Relaxed structures: Ni

Films of Ni with (111) faces were cut to different thicknesses. Each has the bulk's composition, and bare surfaces. The in-plane lattice was held at the bulk's, and all atoms relaxed.

The (111) surface of Ni (Fm-3m), 12.2 Å film, spin-polarized, relaxed in PBE (VASP):
6
Lattice="2.4879 0 0 -1.244 2.1546 0 0 0 23.1549" pbc="T T F"
Ni 0 1.436 6.532
Ni 1.244 0.718 8.535
Ni 0 0 10.562
Ni 0 1.436 12.593
Ni 1.244 0.718 14.62
Ni 0 0 16.623
